Relaxed structures: HfTi3O8

In HfTi3O8, one Ti atom in 6 (site 1 of 2) was replaced by V, Nb or Ta. All runs used one cell of 24 atoms, in which the atoms and the lattice relaxed.

HfTi3O8 (P2/m), relaxed in PBEsol (VASP):
{"group": "P2/m", "cell": {"a": 4.639, "b": 3.019, "c": 9.287, "beta": 90.12}, "sites": [["Hf", "1d", 0.5, 0, 0], ["O", "2m", 0.1895, 0, 0.1619], ["O", "2m", 0.1951, 0, 0.6468], ["O", "2n", 0.291, 0.5, 0.8958], ["O", "2n", 0.3076, 0.5, 0.4038], ["Ti", "1g", 0.5, 0, 0.5], ["Ti", "2n", 0.0007, 0.5, 0.2578]]}

V substituting for Ti (site 1 of 2) in HfTi3O8 (P2/m), 1 in 6, spin-polarized, relaxed in PBEsol (VASP):
24
Lattice="-4.6288 -3.0232 0.0111 4.6288 -3.0232 -0.0111 -0.0222 3.0232 9.255" pbc="T T T"
O -1.346 -4.535 0.955
O -1.369 -1.512 0.977
O -3.75 -3.043 1.507
O 0.879 -3.003 1.496
Ti 0.026 -1.512 2.33
Ti -0.093 -4.535 2.411
O -0.895 -3.044 3.282
O -0.895 0.02 3.282
O -3.186 -1.512 3.741
O 1.439 -1.512 3.768
Ti 2.259 -3.047 4.628
Ti 2.259 0.024 4.628
O -1.414 -1.512 5.512
O 3.263 -1.512 5.576
O 0.917 -3.039 5.991
O 0.917 0.016 5.991
V -0.034 1.512 6.817
Ti -0.068 -1.512 6.891
O -0.882 -0.013 7.768
O 3.747 0.013 7.757
O 1.339 -1.512 8.277
O 1.303 1.512 8.257
Hf -2.353 0.001 9.237
Hf 2.276 -0.001 9.226

Nb substituting for Ti (site 1 of 2) in HfTi3O8 (P2/m), 1 in 6, spin-polarized, relaxed in PBEsol (VASP):
24
Lattice="-4.6753 -3.0321 0.0119 4.6753 -3.0321 -0.0119 -0.0239 3.0321 9.3394" pbc="T T T"
Hf -2.348 -3.022 0.047
Hf 2.327 -3.042 0.035
O -1.373 -4.548 0.982
O -1.372 -1.516 0.986
O -3.798 -3.037 1.517
O 0.877 -3.028 1.505
Ti -0.025 -4.548 2.402
Ti 0.03 -1.516 2.41
O -0.913 -3.037 3.302
O -0.913 0.005 3.302
O -3.243 -1.516 3.769
O 1.432 -1.516 3.761
Ti -2.332 -3.013 4.615
Ti -2.332 -0.019 4.615
O -1.46 -1.516 5.577
O 3.225 -1.516 5.552
O 0.894 -3.009 6.036
O 0.894 -0.023 6.036
Nb 0.005 1.516 6.877
Ti -0.057 -1.516 6.966
O 3.755 -0.004 7.848
O -0.92 0.004 7.86
O 1.345 -1.516 8.375
O 1.362 1.516 8.371

Ta substituting for Ti (site 1 of 2) in HfTi3O8 (P2/m), 1 in 6, spin-polarized, relaxed in PBEsol (VASP):
24
Lattice="-4.6761 -3.0346 0.0127 4.6761 -3.0346 -0.0127 -0.0254 3.0346 9.3451" pbc="T T T"
Hf 2.323 -3.045 0.043
Hf -2.353 -3.025 0.056
O -1.375 -4.552 0.978
O -1.372 -1.517 0.981
O -3.798 -3.038 1.519
O 0.878 -3.031 1.506
Ti -0.017 -4.552 2.395
Ti 0.017 -1.517 2.427
O -0.915 -3.041 3.301
O -0.915 0.007 3.301
O -3.246 -1.517 3.776
O 1.434 -1.517 3.763
Ti -2.334 -3.014 4.615
Ti -2.334 -0.021 4.615
O -1.448 -1.517 5.579
O 3.223 -1.517 5.556
O 0.896 -3.033 6.042
O 0.896 -0.001 6.042
Ti -0.015 -1.517 6.919
Ta -0.038 1.517 6.928
O -0.922 -0.001 7.865
O 3.754 0.001 7.853
O 1.351 -1.517 8.372
O 1.355 1.517 8.379
